Crystal record: Pd3Se (I-4)

The starting structure is a calculated one from the Alexandria database (agm003296520).

Our DFT code relaxed the cell in PBEsol, with our DFT code's soft PAW datasets, plane waves to 420 eV, Gaussian smearing of 0.1 eV. That geometry also served for the hybrid HSE06 (our DFT code). A copy was also relaxed with the machine-learned potential PET-OMAD-S and r2SCAN (our DFT code).

Computing times, on virtual CPUs of a shared AMD EPYC server
Method | k-points | One run
PBEsol (our DFT code) | 7×7×7 | 2.1 min on 2 CPUs
TM (VASP) | 7×7×7 | not given
r2SCAN (our DFT code) | 7×7×7 | 1.8 min on 2 CPUs
HSE06 (our DFT code) | 7×7×7 | 2.7 min on 16 CPUs
PET-OMAD-S | n/a | under 1 s on 1 CPU
One run is the wall time to compute the 16-atom cell from scratch, at fixed geometry with those k-points, plus any analysis of its bands, orbitals and charges, which differs between methods.

HSE06 tends to make a metal's bands too wide and its moments too large, so a GGA is often nearer to measurement. The density of states is a broadened average over interpolated bands, and can be 20% or more from the value at the Fermi level itself.

The crystal is tetragonal (I-4). Its primitive cell in fractional coordinates:
a, b, c = 7.533, 7.533, 7.533 Å; α, β, γ = 95.94°, 95.94°, 142.46°
Se 0.2914 0.4791 0.2529
Se 0.9616 0.7086 0.1878
Se 0.2262 0.0384 0.7471
Se 0.5209 0.7738 0.8122
Pd 0.7828 0.8963 0.1636
Pd 0.3808 0.2172 0.1135
Pd 0.7327 0.6192 0.8364
Pd 0.1037 0.2673 0.8865
Pd 0.0585 0.5828 0.6897
Pd 0.6312 0.9415 0.5243
Pd 0.8931 0.3688 0.3103
Pd 0.4172 0.1069 0.4757
Pd 0.6767 0.2134 0.8963
Pd 0.2197 0.3233 0.5368
Pd 0.3171 0.7803 0.1037
Pd 0.7866 0.6829 0.4632

Formation energy (eV/atom): PBEsol gives −0.173, PET-OMAD-S gives −0.177, r2SCAN gives −0.174
Volume per atom (Å³): PBEsol gives 15.42, PET-OMAD-S gives 15.41, r2SCAN gives 15.94
Bulk modulus (GPa): PET-OMAD-S gives 152
Density of states within 0.4 eV of E_F (states/eV per atom): PBEsol gives 0.48, HSE06 gives 0.29, r2SCAN gives 0.45

It has no band gap in PBEsol, and the states at the Fermi level are mainly Pd d. It has none in HSE06 either.

At 0 K, r2SCAN finds a vibration that is very soft or unstable.